BaBi2HfO6 (R32)

BaBi2HfO6 was modelled from BaSc2HfO6 (R32; itself made from LaAlO3 by substitution) by replacing Sc by Bi.

The geometry is from PBEsol (VASP, 520 eV cutoff) under symmetry constraints. Single-point runs followed with r2SCAN+rVV10 (VASP). Values from the machine-learned potential MACE-MPA-0 follow a separate relaxation.

Computing times, on virtual CPUs of a shared server
Method | k-points | One run
PBEsol (VASP) | 7×7×7 | 2.7 min on 2 CPUs
r2SCAN+rVV10 (VASP) | 7×7×7 | 11 min on 2 CPUs
MACE-MPA-0 | n/a | under 1 s on 1 CPU
One run is the wall time to compute the 10-atom cell from scratch, at fixed geometry with those k-points, plus any analysis of its bands, orbitals and charges, which differs between methods.

A machine-learned potential finds that this structure, once disturbed, distorts and gains at least 221 meV per atom. Spin-orbit coupling is left out of the properties listed below, though the crystal holds Bi.

Band gap (eV): PBEsol gives 0.60, r2SCAN+rVV10 gives 0.90
Formation energy (eV/atom): PBEsol gives −2.021, MACE-MPA-0 gives −2.092
Volume per atom (Å³): PBEsol gives 16.53, MACE-MPA-0 gives 17.18
Harmonic-mean electron mass (m_e): PBEsol gives 0.556, r2SCAN+rVV10 gives 0.563
Harmonic-mean hole mass (m_e): PBEsol gives 0.48, r2SCAN+rVV10 gives 0.50

In PBEsol the gap is direct; the valence edge is mainly O p and Bi s.

At 0 K, MACE-MPA-0 finds it unstable, with imaginary vibration at the zone centre (down to 246i cm⁻¹).

The crystal is trigonal (R32). Its primitive cell in fractional coordinates:
a, b, c = 6.154, 6.154, 6.154 Å; α, β, γ = 60.13°, 60.13°, 60.13°
O 0.6859 0 0.3141
O 0 0.3141 0.6859
O 0.3141 0.6859 0
O 0.9129 0.5 0.0871
O 0.0871 0.9129 0.5
O 0.5 0.0871 0.9129
Bi 0.7513 0.7513 0.7513
Bi 0.2487 0.2487 0.2487
Ba 0.5 0.5 0.5
Hf 0 0 0

Ba has 3 O at 2.55 Å; Hf has 3 O at 1.94 Å; Bi has 6 O at 2.23 to 2.47 Å.